Crystal record: Pt6AgAu5 (I4mm)

This crystal was modelled from PtAu (P4/mmm; itself made from Pt by substitution) by replacing 16.7% of the Au by Ag in an ordered pattern.

Structure relaxed by PBEsol in the program VASP. Relaxed separately: the machine-learned potential PET-OMat-S.

Computing times, on virtual CPUs of a shared server
Method | k-points | One run
PBEsol (VASP) | 7×7×7 | 3.3 min on 4 CPUs
PET-OMat-S | n/a | under 1 s on 1 CPU
One run is the wall time to compute the 12-atom cell from scratch, at fixed geometry with those k-points, plus any analysis of its bands, orbitals and charges, which differs between methods.

The density of states is a broadened average over interpolated bands, and can be 20% or more from the value at the Fermi level itself. The orbitals' densities at the program's own Fermi level add up to more than the PBEsol density of states. Two such values in three are over 10% too low, and some by half. In a related crystal, the density of states within 0.4 eV of E_F still moved on a denser k-mesh.

The crystal is tetragonal (I4mm). Its primitive cell in extended XYZ format, in Å:
12
Lattice="-2.7973 2.7973 0 -2.7973 -2.7973 0 2.7973 0 12.2123" pbc="T T T"
Pt 0 0 0.001
Pt -2.797 0 0.009
Pt -1.399 -1.399 1.93
Pt -1.399 1.399 1.93
Pt -1.399 -1.399 10.292
Pt -1.399 1.399 10.292
Ag 0 0 3.981
Au -2.797 0 3.967
Au -1.399 -1.399 6.094
Au -1.399 1.399 6.094
Au 0 0 8.242
Au -2.797 0 8.23

Method | Formation energy (eV/atom) | Volume per atom (Å³) | Bulk modulus (GPa) | Density of states within 0.4 eV of E_F (states/eV per atom)
PBEsol | 0.010 | 15.93 | n/a | 0.79
PET-OMat-S | −0.005 | 16.67 | 169 | n/a

It has no band gap in PBEsol, and the states at the Fermi level are mainly Pt d.

At 0 K, PET-OMat-S finds no imaginary vibration in a supercell of 48 atoms. Its PBEsol energy of mixing from PtAu and PtAg in the P4/mmm structure is −10 meV/atom.